Relaxed structures: Ta2Ru3Co3

Shear strain was applied to Ta2Ru3Co3 between [010] and [100]. The strain is the decrease of the right angle between them, in hundredths of a radian. Only the atoms relaxed in the strained cells.

Ta2Ru3Co3 (Pmmm), +2.25% shear strain between [010] and [100], relaxed in PBE (VASP):
{"group": "P2/m", "cell": {"a": 3.763, "b": 7.541, "c": 3.796, "beta": 91.29}, "sites": [["Co", "1g", 0.5, 0, 0.5], ["Co", "2j", 0.5, 0.2429, 0], ["Ru", "1h", 0.5, 0.5, 0.5], ["Ru", "2k", 0, 0.2439, 0.5], ["Ta", "1a", 0, 0, 0], ["Ta", "1b", 0, 0.5, 0]]}

Ta2Ru3Co3 (Pmmm), +4.5% shear strain between [010] and [100], relaxed in PBE (VASP):
{"group": "P2/m", "cell": {"a": 3.764, "b": 7.541, "c": 3.797, "beta": 92.58}, "sites": [["Co", "1g", 0.5, 0, 0.5], ["Co", "2j", 0.5, 0.2429, 0], ["Ru", "1h", 0.5, 0.5, 0.5], ["Ru", "2k", 0, 0.2439, 0.5], ["Ta", "1a", 0, 0, 0], ["Ta", "1b", 0, 0.5, 0]]}

Ta2Ru3Co3 (Pmmm), +6.75% shear strain between [010] and [100], relaxed in PBE (VASP):
{"group": "P2/m", "cell": {"a": 3.765, "b": 7.541, "c": 3.798, "beta": 93.87}, "sites": [["Co", "1g", 0.5, 0, 0.5], ["Co", "2j", 0.5, 0.2428, 0], ["Ru", "1h", 0.5, 0.5, 0.5], ["Ru", "2k", 0, 0.2438, 0.5], ["Ta", "1a", 0, 0, 0], ["Ta", "1b", 0, 0.5, 0]]}
